Relaxed structures: WCoGe

In WCoGe, one Ge atom in 9 (9-fold site) was replaced by As, Sn or Sb. All runs used one cell of 27 atoms, in which the atoms and the lattice relaxed.

WCoGe (P31m), spin-polarized, relaxed in r2SCAN:
{"group": "P31m", "cell": {"a": 6.022, "c": 3.824}, "sites": [["Co", "3c", 0, 0.7575, 0.5001], ["Ge", "1a", 0, 0, 0.0001], ["Ge", "2b", "1/3", "2/3", 0.4999], ["W", "3c", 0, 0.4284, 0.9999]]}

WCoGe (started in P31m), spin-polarized, relaxed in PBEsol:
{"group": "P-62m", "cell": {"a": 5.986, "c": 3.805}, "sites": [["Co", "3f", 0, 0.755, 0], ["Ge", "1b", 0, 0, 0.5], ["Ge", "2c", "1/3", "2/3", 0], ["W", "3g", 0, 0.4255, 0.5]]}

WCoGe (started in P31m), spin-polarized, relaxed in HSE06:
{"group": "P-62m", "cell": {"a": 6.027, "c": 3.857}, "sites": [["Co", "3f", 0, 0.2379, 0], ["Ge", "1b", 0, 0, 0.5], ["Ge", "2c", "1/3", "2/3", 0], ["W", "3g", 0, 0.5644, 0.5]]}

As substituting for Ge (9-fold site) in WCoGe (P31m), 1 in 9, spin-polarized, relaxed in r2SCAN:
{"group": "R3m", "cell": {"a": 10.418, "c": 11.485}, "sites": [["As", "3a", 0, 0, 0.9996], ["Co", "9b", 0.0808, 0.1616, 0.167], ["Co", "9b", 0.0809, 0.1619, 0.8324], ["Co", "9b", 0.081, 0.162, 0.5006], ["Ge", "3a", 0, 0, 0.3341], ["Ge", "3a", 0, 0, 0.6664], ["Ge", "18c", 0, 0.3336, 0.5], ["W", "9b", 0.1905, 0.381, 0.3332], ["W", "9b", 0.1908, 0.3817, 0.0004], ["W", "9b", 0.1925, 0.385, 0.6664]]}

As substituting for Ge (9-fold site) in WCoGe (P31m), 1 in 9, spin-polarized, relaxed in PBEsol:
{"group": "R3m", "cell": {"a": 10.423, "c": 11.277}, "sites": [["As", "3a", 0, 0, 0.9995], ["Co", "9b", 0.083, 0.1659, 0.5006], ["Co", "9b", 0.0833, 0.1666, 0.1673], ["Co", "9b", 0.0834, 0.1669, 0.8321], ["Ge", "3a", 0, 0, 0.3339], ["Ge", "3a", 0, 0, 0.6666], ["Ge", "18c", 0.0001, 0.3336, 0.1667], ["W", "9b", 0.1926, 0.3852, 0.3334], ["W", "9b", 0.1927, 0.3854, 0.9999], ["W", "9b", 0.1952, 0.3904, 0.6666]]}

As substituting for Ge (9-fold site) in WCoGe (P31m), 1 in 9, spin-polarized, relaxed in HSE06 (doubtful: the cells may be in different spin or electronic states, so their differences needn't come from the stated change):
{"group": "R3m", "cell": {"a": 10.402, "c": 11.652}, "sites": [["As", "3a", 0, 0, 0.9991], ["Co", "9b", 0.079, 0.158, 0.1685], ["Co", "9b", 0.0794, 0.1588, 0.8304], ["Co", "9b", 0.0795, 0.159, 0.501], ["Ge", "3a", 0, 0, 0.335], ["Ge", "3a", 0, 0, 0.6658], ["Ge", "18c", 0.0012, 0.3335, 0.8334], ["W", "9b", 0.1875, 0.3749, 0.3333], ["W", "9b", 0.1879, 0.3758, 0.0012], ["W", "9b", 0.1917, 0.3835, 0.6656]]}

Sn substituting for Ge (9-fold site) in WCoGe (P31m), 1 in 9, spin-polarized, relaxed in r2SCAN:
{"group": "R3m", "cell": {"a": 10.436, "c": 11.704}, "sites": [["Co", "9b", 0.081, 0.1619, 0.4989], ["Co", "9b", 0.0819, 0.1638, 0.8257], ["Co", "9b", 0.0828, 0.1656, 0.1775], ["Ge", "3a", 0, 0, 0.3366], ["Ge", "3a", 0, 0, 0.663], ["Ge", "18c", 0.0002, 0.3332, 0.1661], ["Sn", "3a", 0, 0, 0.0022], ["W", "9b", 0.1826, 0.3652, 0.6653], ["W", "9b", 0.1891, 0.3783, 0.0002], ["W", "9b", 0.1902, 0.3804, 0.3329]]}

Sn substituting for Ge (9-fold site) in WCoGe (P31m), 1 in 9, spin-polarized, relaxed in PBEsol:
{"group": "R3m", "cell": {"a": 10.386, "c": 11.619}, "sites": [["Co", "9b", 0.0821, 0.1643, 0.8247], ["Co", "9b", 0.0822, 0.1645, 0.4984], ["Co", "9b", 0.0829, 0.1659, 0.1783], ["Ge", "3a", 0, 0, 0.3373], ["Ge", "3a", 0, 0, 0.6615], ["Ge", "18c", 0.0011, 0.3342, 0.833], ["Sn", "3a", 0, 0, 0.0023], ["W", "9b", 0.1832, 0.3663, 0.6648], ["W", "9b", 0.1909, 0.3818, 0.0009], ["W", "9b", 0.1919, 0.3838, 0.3333]]}

Sn substituting for Ge (9-fold site) in WCoGe (P31m), 1 in 9, spin-polarized, relaxed in HSE06 (doubtful: the cells may be in different spin or electronic states, so their differences needn't come from the stated change):
{"group": "R3m", "cell": {"a": 10.427, "c": 11.923}, "sites": [["Co", "9b", 0.0799, 0.1597, 0.4999], ["Co", "9b", 0.0811, 0.1622, 0.8233], ["Co", "9b", 0.0815, 0.1631, 0.177], ["Ge", "3a", 0, 0, 0.3373], ["Ge", "3a", 0, 0, 0.6613], ["Ge", "18c", 0.0021, 0.3348, 0.8333], ["Sn", "3a", 0, 0, 0.0002], ["W", "9b", 0.1802, 0.3604, 0.6648], ["W", "9b", 0.1862, 0.3724, 0.3339], ["W", "9b", 0.1884, 0.3768, 0.0015]]}

Sb substituting for Ge (9-fold site) in WCoGe (P31m), 1 in 9, spin-polarized, relaxed in r2SCAN:
{"group": "R3m", "cell": {"a": 10.442, "c": 11.665}, "sites": [["Co", "9b", 0.081, 0.1619, 0.499], ["Co", "9b", 0.0818, 0.1636, 0.8263], ["Co", "9b", 0.0829, 0.1659, 0.1764], ["Ge", "3a", 0, 0, 0.3361], ["Ge", "3a", 0, 0, 0.6633], ["Ge", "18c", 0.0001, 0.3334, 0.8329], ["Sb", "3a", 0, 0, 0.002], ["W", "9b", 0.1847, 0.3693, 0.6654], ["W", "9b", 0.1903, 0.3805, 0.0006], ["W", "9b", 0.1907, 0.3815, 0.3328]]}

Sb substituting for Ge (9-fold site) in WCoGe (P31m), 1 in 9, spin-polarized, relaxed in PBEsol:
{"group": "R3m", "cell": {"a": 10.392, "c": 11.579}, "sites": [["Co", "9b", 0.0822, 0.1645, 0.4989], ["Co", "9b", 0.0827, 0.1654, 0.8254], ["Co", "9b", 0.0833, 0.1665, 0.1765], ["Ge", "3a", 0, 0, 0.3366], ["Ge", "3a", 0, 0, 0.6624], ["Ge", "18c", 0.0007, 0.334, 0.8331], ["Sb", "3a", 0, 0, 0.0015], ["W", "9b", 0.1855, 0.3711, 0.6649], ["W", "9b", 0.1917, 0.3835, 0.001], ["W", "9b", 0.1919, 0.3838, 0.3336]]}
